Monoclinic La2Al2TeSe3 from first principles

La2Al2TeSe3 was derived from LaGaSe2 (Pmc21) by replacing 25% of the Se by Te in an ordered pattern, then replacing Ga by Al.

r2SCAN: meta-GGA DFT (our DFT code), gave the structure
HSE06: hybrid DFT (VASP), relaxed for itself
PBEsol: plane-wave DFT (our DFT code), relaxed for itself

Computing times, on virtual CPUs of a shared AMD EPYC server
Method | k-points | One run
r2SCAN (our DFT code) | 6×5×4 | 91 s on 1 CPU
PBEsol (our DFT code) | 6×5×4 | 58 s on 1 CPU
r2SCAN+SOC (our DFT code) | 6×5×4 | 4 min on 2 CPUs
TPSSh (VASP) | 4×3×2 | not given
HSE06 (VASP) | 4×3×2 | not given
One run is the wall time to compute the 8-atom cell from scratch, at fixed geometry with those k-points, plus any analysis of its bands, orbitals and charges, which differs between methods. Semilocal runs correct the energies, forces and stresses of TPSSh (VASP) and HSE06 (VASP) for a coarse k-mesh, and a single run's time leaves them out.

Spin-orbit coupling is left out of the properties listed below, though the crystal holds Te. The HSE06 k-mesh is coarse, which can put its gap about 0.05 eV off.

The crystal is monoclinic, Pm (No. 6), with a = 6.061 Å, b = 4.193 Å, c = 8.190 Å, β = 90.3°. Its sites are Al 1b (0.479, 1/2, 0.844), 1b (0.530, 1/2, 0.318); Te 1a (0.375, 0, 0.637); Se 1a (0.619, 0, 0.143), 1b (0.125, 1/2, 0.283), 1b (0.875, 1/2, 0.787); La 1a (0.126, 0, 0.005), 1a (0.870, 0, 0.496).

Property | Method and value
Band gap (eV) | r2SCAN gives 0.46, HSE06 gives 0.60, PBEsol gives 0.00
Formation energy (eV/atom) | r2SCAN gives −1.479, HSE06 gives −1.486, PBEsol gives −1.308
Volume per atom (Å³) | r2SCAN gives 26.02, HSE06 gives 25.53, PBEsol gives 24.74
Bulk modulus (GPa) | PBEsol gives 62
Harmonic-mean electron mass (m_e) | r2SCAN gives 0.773, HSE06 gives 0.620
Harmonic-mean hole mass (m_e) | r2SCAN gives 0.33, HSE06 gives 0.29

In r2SCAN the gap is indirect. Local-orbital vdW-DF2 in the program SIESTA disagrees on the volume per atom, giving 29.21 Å³.

At 0 K, r2SCAN finds no imaginary vibration at the zone centre.